Tetragonal SrAl2NbO6 from first principles

This crystal was built from SrAl2TiO6 (I-42m; itself made from LaAlO3 by substitution) by replacing Ti by Nb.

VASP relaxed the cell in r2SCAN, with PBE PAW potentials (O, Al, Sr_sv, Nb_sv), a 520 eV cutoff, Gaussian smearing of 0.1 eV. That geometry also served for PBE (VASP). A copy was also relaxed with PBEsol (GPAW) and the machine-learned potential SevenNet-l3i5.

Computing times, on virtual CPUs of a shared server
Method | k-points | One run
r2SCAN (VASP) | 9×9×9 | not given
PBEsol (GPAW) | 9×9×9 | 2.9 min on 6 CPUs
PBE (VASP) | 9×9×9 | not given
SevenNet-l3i5 | n/a | 1.2 s on 1 CPU
One run is the wall time to compute the 10-atom cell from scratch, at fixed geometry with those k-points, plus any analysis of its bands, orbitals and charges, which differs between methods.

A machine-learned potential finds that this structure, once disturbed, distorts and gains at least 58 meV per atom. The density of states is a broadened average over interpolated bands, and can be 20% or more from the value at the Fermi level itself.

The crystal is tetragonal (I-42m). Its primitive cell in POSCAR format:
SrAl2NbO6
1.0
-2.5683 2.5683 3.7862
2.5683 -2.5683 3.7862
2.5683 2.5683 -3.7862
O Al Nb Sr
6 2 1 1
Direct
0.6053 0.6053 0.645
0.9603 0.9603 0.355
0.0397 0.3947 0
0.3947 0.0397 0
0.5 0 0.5
0 0.5 0.5
0.75 0.25 0.5
0.25 0.75 0.5
0 0 0
0.5 0.5 0

Method | Formation energy (eV/atom) | Volume per atom (Å³) | Density of states at E_F (states/eV per atom)
r2SCAN | −2.962 | 9.99 | 0.37
PBEsol | −2.713 | 10.01 | n/a
SevenNet-l3i5 | −2.645 | 10.29 | n/a
PBE | n/a | n/a | 0.48

It has no band gap in r2SCAN, and the states at the Fermi level are mainly Nb d.

At 0 K, SevenNet-l3i5 finds it unstable, with imaginary vibration at the zone centre (down to 271i cm⁻¹).